Relaxed structures: PbZnSe2

In PbZnSe2, every Zn atom was replaced by Mg, Cd or Hg. Each began in the structure of PbZnSe2, and the atoms and the lattice relaxed within its symmetry.

PbZnSe2 (P-6m2), unstable to distortion according to a learned potential, relaxed in rev-vdW-DF2 (VASP):
{"group": "P-6m2", "cell": {"a": 4.057, "c": 17.459}, "sites": [["Pb", "2h", "1/3", "2/3", 0.3874], ["Se", "2g", 0, 0, 0.2971], ["Se", "2h", "1/3", "2/3", 0.109], ["Zn", "2g", 0, 0, 0.139]]}

PbMgSe2 (P-6m2), unstable to distortion according to a learned potential, relaxed in rev-vdW-DF2 (VASP):
{"group": "P-6m2", "cell": {"a": 4.262, "c": 16.951}, "sites": [["Mg", "2g", 0, 0, 0.1371], ["Pb", "2h", "1/3", "2/3", 0.3884], ["Se", "2g", 0, 0, 0.3032], ["Se", "2h", "1/3", "2/3", 0.1117]]}

PbCdSe2 (P-6m2), unstable to distortion according to a learned potential, relaxed in rev-vdW-DF2 (VASP):
{"group": "P-6m2", "cell": {"a": 4.319, "c": 17.263}, "sites": [["Cd", "2g", 0, 0, 0.1425], ["Pb", "2h", "1/3", "2/3", 0.3922], ["Se", "2g", 0, 0, 0.3106], ["Se", "2h", "1/3", "2/3", 0.1024]]}

PbHgSe2 (P-6m2), unstable to distortion according to a learned potential, relaxed in rev-vdW-DF2 (VASP):
{"group": "P-6m2", "cell": {"a": 4.326, "c": 17.795}, "sites": [["Hg", "2g", 0, 0, 0.1463], ["Pb", "2h", "1/3", "2/3", 0.3946], ["Se", "2g", 0, 0, 0.316], ["Se", "2h", "1/3", "2/3", 0.1061]]}

PbCdSe2 (P-6m2), held on the lattice of PbZnSe2, relaxed in rev-vdW-DF2 (VASP):
{"group": "P-6m2", "cell": {"a": 4.058, "c": 17.452}, "sites": [["Cd", "2g", 0, 0, 0.1504], ["Pb", "2h", "1/3", "2/3", 0.3983], ["Se", "2g", 0, 0, 0.3076], ["Se", "2h", "1/3", "2/3", 0.0912]]}
